Relaxed structures: Ta5Rh4Pt

Films of Ta5Rh4Pt with (110) faces were cut to different thicknesses. Each has the bulk's composition, and bare surfaces. The in-plane lattice was held at the bulk's, and all atoms relaxed.

The (110) surface of Ta5Rh4Pt (P4/mmm), 4.0 Å film, relaxed in r2SCAN:
20
Lattice="19.4641 0 0 0 4.0186 0 0 0 14.9982" pbc="T T F"
Ta 3.82 2.009 6.342
Ta 15.644 2.009 6.342
Rh 2.19 0 6.608
Rh 5.441 0 6.604
Pt 9.732 0 6.628
Rh 14.023 0 6.604
Rh 17.275 0 6.608
Ta 0 2.009 6.618
Ta 7.637 2.009 6.613
Ta 11.827 2.009 6.613
Ta 0 0 8.38
Ta 7.637 0 8.385
Ta 11.827 0 8.385
Rh 2.19 2.009 8.39
Rh 5.441 2.009 8.394
Pt 9.732 2.009 8.37
Rh 14.023 2.009 8.394
Rh 17.275 2.009 8.39
Ta 3.82 0 8.656
Ta 15.644 0 8.656

The (110) surface of Ta5Rh4Pt (P4/mmm), 4.0 Å film, relaxed in PBEsol:
20
Lattice="19.3821 0 0 0 3.9964 0 0 0 14.9982" pbc="T T F"
Ta 3.805 1.998 6.357
Ta 15.577 1.998 6.357
Rh 2.155 0 6.618
Rh 5.449 0 6.614
Pt 9.691 0 6.638
Rh 13.933 0 6.614
Rh 17.227 0 6.618
Ta 0 1.998 6.614
Ta 7.603 1.998 6.61
Ta 11.779 1.998 6.61
Ta 0 0 8.384
Ta 7.603 0 8.388
Ta 11.779 0 8.388
Rh 2.155 1.998 8.38
Rh 5.449 1.998 8.384
Pt 9.691 1.998 8.36
Rh 13.933 1.998 8.384
Rh 17.227 1.998 8.38
Ta 3.805 0 8.641
Ta 15.577 0 8.641

The (110) surface of Ta5Rh4Pt (P4/mmm), 6.0 Å film, relaxed in r2SCAN:
30
Lattice="19.4641 0 0 0 4.0186 0 0 0 16.9964" pbc="T T F"
Ta 0 2.009 6.499
Ta 3.684 2.009 6.536
Ta 15.78 2.009 6.536
Rh 1.931 0 6.557
Rh 5.832 0 6.559
Pt 9.732 0 6.582
Rh 13.633 0 6.559
Rh 17.533 0 6.557
Ta 7.619 2.009 6.563
Ta 11.845 2.009 6.563
Ta 0 0 8.498
Ta 3.933 0 8.498
Ta 7.736 0 8.498
Ta 11.728 0 8.498
Ta 15.531 0 8.498
Rh 1.966 2.009 8.498
Rh 5.81 2.009 8.498
Pt 9.732 2.009 8.498
Rh 13.654 2.009 8.498
Rh 17.498 2.009 8.498
Rh 1.931 0 10.439
Rh 5.832 0 10.437
Pt 9.732 0 10.414
Rh 13.633 0 10.437
Rh 17.533 0 10.439
Ta 7.619 2.009 10.433
Ta 11.845 2.009 10.433
Ta 0 2.009 10.498
Ta 3.684 2.009 10.46
Ta 15.78 2.009 10.46

The (110) surface of Ta5Rh4Pt (P4/mmm), 6.0 Å film, relaxed in PBEsol:
30
Lattice="19.3821 0 0 0 3.9964 0 0 0 16.9964" pbc="T T F"
Rh 1.92 0 6.562
Rh 5.776 0 6.577
Pt 9.691 0 6.593
Rh 13.606 0 6.577
Rh 17.462 0 6.562
Ta 0 1.998 6.558
Ta 3.795 1.998 6.559
Ta 7.594 1.998 6.564
Ta 11.788 1.998 6.564
Ta 15.587 1.998 6.559
Ta 0 0 8.498
Ta 3.856 0 8.498
Ta 7.709 0 8.498
Ta 11.673 0 8.498
Ta 15.526 0 8.498
Rh 1.929 1.998 8.498
Rh 5.783 1.998 8.498
Pt 9.691 1.998 8.498
Rh 13.599 1.998 8.498
Rh 17.453 1.998 8.498
Rh 1.92 0 10.434
Rh 5.776 0 10.419
Pt 9.691 0 10.404
Rh 13.606 0 10.419
Rh 17.462 0 10.434
Ta 0 1.998 10.438
Ta 3.795 1.998 10.437
Ta 7.594 1.998 10.432
Ta 11.788 1.998 10.432
Ta 15.587 1.998 10.437

The (110) surface of Ta5Rh4Pt (P4/mmm), 8.0 Å film, relaxed in r2SCAN:
40
Lattice="19.4641 0 0 0 4.0186 0 0 0 18.9946" pbc="T T F"
Rh 5.894 0 6.549
Rh 13.57 0 6.549
Ta 3.667 2.009 6.518
Ta 7.56 2.009 6.478
Ta 11.904 2.009 6.478
Ta 15.797 2.009 6.518
Rh 1.975 0 6.561
Pt 9.732 0 6.577
Rh 17.489 0 6.561
Ta 0 2.009 6.581
Ta 0 0 8.515
Ta 3.943 0 8.488
Ta 7.771 0 8.483
Ta 11.693 0 8.483
Ta 15.521 0 8.488
Rh 1.976 2.009 8.504
Rh 5.859 2.009 8.484
Pt 9.732 2.009 8.487
Rh 13.605 2.009 8.484
Rh 17.488 2.009 8.504
Rh 1.976 0 10.491
Rh 5.859 0 10.51
Pt 9.732 0 10.508
Rh 13.605 0 10.51
Rh 17.488 0 10.491
Ta 0 2.009 10.48
Ta 3.943 2.009 10.507
Ta 7.771 2.009 10.512
Ta 11.693 2.009 10.512
Ta 15.521 2.009 10.507
Ta 0 0 12.414
Rh 1.975 2.009 12.433
Rh 5.894 2.009 12.446
Pt 9.732 2.009 12.418
Rh 13.57 2.009 12.446
Rh 17.489 2.009 12.433
Ta 3.667 0 12.477
Ta 7.56 0 12.517
Ta 11.904 0 12.517
Ta 15.797 0 12.477

The (110) surface of Ta5Rh4Pt (P4/mmm), 8.0 Å film, relaxed in PBEsol:
40
Lattice="19.3821 0 0 0 3.9964 0 0 0 18.9946" pbc="T T F"
Ta 3.709 1.998 6.542
Ta 7.537 1.998 6.503
Ta 11.845 1.998 6.503
Ta 15.673 1.998 6.542
Rh 1.964 0 6.578
Rh 5.837 0 6.571
Pt 9.691 0 6.593
Rh 13.545 0 6.571
Rh 17.419 0 6.578
Ta 0 1.998 6.578
Ta 0 0 8.516
Ta 3.904 0 8.504
Ta 7.733 0 8.49
Ta 11.649 0 8.49
Ta 15.478 0 8.504
Rh 1.949 1.998 8.503
Rh 5.819 1.998 8.492
Pt 9.691 1.998 8.492
Rh 13.563 1.998 8.492
Rh 17.433 1.998 8.503
Rh 1.949 0 10.491
Rh 5.819 0 10.502
Pt 9.691 0 10.503
Rh 13.563 0 10.502
Rh 17.433 0 10.491
Ta 0 1.998 10.478
Ta 3.904 1.998 10.491
Ta 7.733 1.998 10.504
Ta 11.649 1.998 10.504
Ta 15.478 1.998 10.491
Ta 0 0 12.416
Rh 1.964 1.998 12.416
Rh 5.837 1.998 12.423
Pt 9.691 1.998 12.401
Rh 13.545 1.998 12.423
Rh 17.419 1.998 12.416
Ta 3.709 0 12.453
Ta 7.537 0 12.492
Ta 11.845 0 12.492
Ta 15.673 0 12.453
